Relaxed structures: SnSb4Se7

In SnSb4Se7, every Sb atom was replaced by As, In or Bi. Each began in the structure of SnSb4Se7, and the atoms and the lattice relaxed within its symmetry.

SnSb4Se7 (P-3m1), relaxed in rVV10:
{"group": "P-3m1", "cell": {"a": 4.157, "c": 22.651}, "sites": [["Sb", "2d", "1/3", "2/3", 0.1657], ["Sb", "2d", "1/3", "2/3", 0.4161], ["Se", "1b", 0, 0, 0.5], ["Se", "2c", 0, 0, 0.2337], ["Se", "2d", "1/3", "2/3", 0.6525], ["Se", "2d", "1/3", "2/3", 0.9192], ["Sn", "1a", 0, 0, 0]]}

SnAs4Se7 (P-3m1), relaxed in rVV10:
{"group": "P-3m1", "cell": {"a": 3.943, "c": 22.073}, "sites": [["As", "2d", "1/3", "2/3", 0.1686], ["As", "2d", "1/3", "2/3", 0.4198], ["Se", "1b", 0, 0, 0.5], ["Se", "2c", 0, 0, 0.2331], ["Se", "2d", "1/3", "2/3", 0.6459], ["Se", "2d", "1/3", "2/3", 0.9128], ["Sn", "1a", 0, 0, 0]]}

SnIn4Se7 (P-3m1), relaxed in rVV10:
{"group": "P-3m1", "cell": {"a": 4.093, "c": 22.134}, "sites": [["In", "2d", "1/3", "2/3", 0.1688], ["In", "2d", "1/3", "2/3", 0.4153], ["Se", "1b", 0, 0, 0.5], ["Se", "2c", 0, 0, 0.2289], ["Se", "2d", "1/3", "2/3", 0.6459], ["Se", "2d", "1/3", "2/3", 0.9171], ["Sn", "1a", 0, 0, 0]]}

SnBi4Se7 (P-3m1), relaxed in rVV10:
{"group": "P-3m1", "cell": {"a": 4.246, "c": 22.807}, "sites": [["Bi", "2d", "1/3", "2/3", 0.1651], ["Bi", "2d", "1/3", "2/3", 0.4144], ["Se", "1b", 0, 0, 0.5], ["Se", "2c", 0, 0, 0.2339], ["Se", "2d", "1/3", "2/3", 0.6548], ["Se", "2d", "1/3", "2/3", 0.9214], ["Sn", "1a", 0, 0, 0]]}

SnAs4Se7 (P-3m1), held on the lattice of SnSb4Se7, relaxed in r2SCAN+rVV10:
{"group": "P-3m1", "cell": {"a": 4.058, "c": 22.728}, "sites": [["As", "2d", "1/3", "2/3", 0.1559], ["As", "2d", "1/3", "2/3", 0.4259], ["Se", "1b", 0, 0, 0.5], ["Se", "2c", 0, 0, 0.214], ["Se", "2d", "1/3", "2/3", 0.6338], ["Se", "2d", "1/3", "2/3", 0.9202], ["Sn", "1a", 0, 0, 0]]}

SnAs4Se7 (P-3m1), held on the lattice of SnSb4Se7, relaxed in rVV10:
{"group": "P-3m1", "cell": {"a": 4.157, "c": 22.587}, "sites": [["As", "2d", "1/3", "2/3", 0.1622], ["As", "2d", "1/3", "2/3", 0.4224], ["Se", "1b", 0, 0, 0.5], ["Se", "2c", 0, 0, 0.222], ["Se", "2d", "1/3", "2/3", 0.6388], ["Se", "2d", "1/3", "2/3", 0.917], ["Sn", "1a", 0, 0, 0]]}
